Relaxed structures: CoCuAl

In CoCuAl, every Co atom was replaced by Ni, Rh or Ir. Each began in the structure of CoCuAl, and the atoms and the lattice relaxed within its symmetry.

IrCuAl (P3m1), held on the lattice of CoCuAl, relaxed in PBEsol (Quantum ESPRESSO):
{"group": "P3m1", "cell": {"a": 2.624, "c": 6.001}, "sites": [["Al", "1b", "1/3", "2/3", 0.329], ["Cu", "1a", 0, 0, 0.011], ["Ir", "1c", "2/3", "1/3", 0.66]]}
